Relaxed structures: CoAl

In CoAl, every Co atom was replaced by Fe, Ru or Ir. Each began in the structure of CoAl, and the atoms and the lattice relaxed within its symmetry.

CoAl (Pm-3m), relaxed in PBE (VASP):
{"group": "Pm-3m", "cell": {"a": 2.851}, "sites": [["Al", "1a", 0, 0, 0], ["Co", "1b", 0.5, 0.5, 0.5]]}

FeAl (Pm-3m), spin-polarized, relaxed in PBE (VASP):
{"group": "Pm-3m", "cell": {"a": 2.874}, "sites": [["Al", "1a", 0, 0, 0], ["Fe", "1b", 0.5, 0.5, 0.5]]}

FeAl (Pm-3m), spin-polarized, relaxed in WC (Quantum ESPRESSO):
{"group": "Pm-3m", "cell": {"a": 2.848}, "sites": [["Al", "1a", 0, 0, 0], ["Fe", "1b", 0.5, 0.5, 0.5]]}

RuAl (Pm-3m), relaxed in PBE (VASP):
{"group": "Pm-3m", "cell": {"a": 3.003}, "sites": [["Al", "1a", 0, 0, 0], ["Ru", "1b", 0.5, 0.5, 0.5]]}

RuAl (Pm-3m), relaxed in WC (Quantum ESPRESSO):
{"group": "Pm-3m", "cell": {"a": 2.98}, "sites": [["Al", "1a", 0, 0, 0], ["Ru", "1b", 0.5, 0.5, 0.5]]}

IrAl (Pm-3m), relaxed in PBE (VASP):
{"group": "Pm-3m", "cell": {"a": 3.016}, "sites": [["Al", "1a", 0, 0, 0], ["Ir", "1b", 0.5, 0.5, 0.5]]}

IrAl (Pm-3m), held on the lattice of CoAl, relaxed in PBE (VASP):
{"group": "Pm-3m", "cell": {"a": 2.851}, "sites": [["Al", "1a", 0, 0, 0], ["Ir", "1b", 0.5, 0.5, 0.5]]}

IrAl (Pm-3m), held on the lattice of CoAl, relaxed in WC (Quantum ESPRESSO):
{"group": "Pm-3m", "cell": {"a": 2.823}, "sites": [["Al", "1a", 0, 0, 0], ["Ir", "1b", 0.5, 0.5, 0.5]]}
